La2Au4AgIn (R-3m)

La2Au4AgIn was built from La2Au4AgGa (R-3m; itself made from LaAu2Hg by substitution) by replacing Ga by Pb, then replacing Pb by In.

PBE: plane-wave DFT (GPAW), gave the structure
MACE-MPA-0: machine-learned potential, relaxed for itself

Computing times, on virtual CPUs of a shared server
Method | k-points | One run
PBE (GPAW) | 8×8×8 | 10 min on 8 CPUs
LAK (VASP) | 8×8×8 | not given
MACE-MPA-0 | n/a | under 1 s on 1 CPU
One run is the wall time to compute the 8-atom cell from scratch, at fixed geometry with those k-points, plus any analysis of its bands, orbitals and charges, which differs between methods.

The density of states is a broadened average over interpolated bands, and can be 20% or more from the value at the Fermi level itself.

data_La2Au4AgIn
_symmetry_space_group_name_H-M 'R-3m'
_symmetry_Int_Tables_number 166
_cell_length_a 4.939
_cell_length_b 4.939
_cell_length_c 26.874
_cell_angle_alpha 90
_cell_angle_beta 90
_cell_angle_gamma 120
loop_
_atom_site_label
_atom_site_fract_x
_atom_site_fract_y
_atom_site_fract_z
In1 0 0 0.5
Ag1 0 0 0
La1 0 0 0.2512
Au1 0 0 0.367
Au2 0 0 0.1329

At 0 K, local-orbital PBE in the program SIESTA finds no imaginary vibration at the zone centre, though MACE-MPA-0 finds a vibration that is very soft or unstable.

Property | PBE | MACE-MPA-0
Formation energy (eV/atom) | −0.654 | −0.657
Volume per atom (Å³) | 23.65 | 23.69
Bulk modulus (GPa) | n/a | 66
Density of states at E_F (states/eV per atom) | 0.52 | n/a
Highest phonon at Γ (cm⁻¹) | n/a | 102

It has no band gap in PBE. Local-orbital PBE in the program SIESTA disagrees on the highest TO phonon at Γ, giving 134 cm⁻¹.